Ta2CrFe (Pm-3m)

This crystal was built from Ta2CrFe (Fm-3m) by rearranging the Cr and Fe atoms into a pattern of space group Pm-3m. Under r2SCAN, the cell relaxed in another spin state than its last run found. The relaxed state has a net moment of 0.3 μB per cell, against 3.3, and lies 0.052 eV per cell lower. The last r2SCAN run on this cell left a force of 0.16 eV/Å, so it isn't at rest in the electronic state that this run found.

We optimised the atoms and lattice with plane-wave r2SCAN in VASP, keeping the symmetry. We then ran v2-sregTM (VASP) on the result. For comparison we relaxed it with PBEsol (VASP) and the machine-learned potential MACE-MPA-0.

Computing times, on virtual CPUs of a shared AMD EPYC server
Method | k-points | One run
r2SCAN (VASP) | 5×5×5 | not given
PBEsol (VASP) | 5×5×5 | not given
v2-sregTM (VASP) | 5×5×5 | not given
MACE-MPA-0 | n/a | under 1 s on 1 CPU
PBEsol+DMFT (w2dynamics) | 6×6×6 | 12 min on 16 CPUs
One run is the wall time to compute the 16-atom cell from scratch, at fixed geometry with those k-points, plus any analysis of its bands, orbitals and charges, which differs between methods. DMFT's k-points and times are for primitive cells, which can have fewer atoms, and one run covers its bands and all the iterations of its loop.

r2SCAN tends to overstate a metal's moments. v2-sregTM is a simplified and regularised form of Tao and Mo's meta-GGA. The density of states is a broadened average over interpolated bands, and can be 20% or more from the value at the Fermi level itself. The spins were started parallel, and another order may lie lower. A review of the runs doubts the spin moment per atom, density of states and formation energy from r2SCAN (VASP), as the run may have ended in a false, metastable or unconverged electronic or spin state.

Property | r2SCAN | PBEsol | MACE-MPA-0 | v2-sregTM
Formation energy (eV/atom) | 0.011 | −0.144 | −0.136 | n/a
Spin moment per atom (μB) | 0.21 | 0.03 | n/a | 0.05
Volume per atom (Å³) | 14.43 | 14.00 | 14.55 | n/a
Bulk modulus (GPa) | n/a | n/a | 248 | n/a
Density of states within 0.4 eV of E_F (states/eV per atom) | 0.68 | 0.72 | n/a | 0.66

It has no band gap in r2SCAN, and the states at the Fermi level are mainly Cr d, Fe d and Ta d. With 7×7×7 k-points in place of 5×5×5, r2SCAN gives a spin moment per atom of 0.18 μB. Dynamical mean-field theory (PBEsol+DMFT in w2dynamics; U = 4.5 eV and J = 0.7 eV on Cr d; U = 6.6 eV and J = 0.82 eV on Fe d) describes the paramagnet at 600 K. Such results depend on U and J. The paramagnet is a Fermi liquid. It has a mass enhancement of 1.4 and no large unscreened d moment.

At 0 K, MACE-MPA-0 finds no imaginary vibration at the zone centre. In r2SCAN another ordering, of space group P4/mmm, lies 9 meV/atom lower.

{"space_group": "Pm-3m (No. 221)", "abc_angstrom": [6.135, 6.135, 6.135], "angles": [90, 90, 90], "sites": [["Cr", "3d", 0, 0, 0.5], ["Fe", "1b", 0.5, 0.5, 0.5], ["Fe", "3c", 0, 0.5, 0.5], ["Cr", "1a", 0, 0, 0], ["Ta", "8g", 0.2505, 0.2505, 0.2505]]}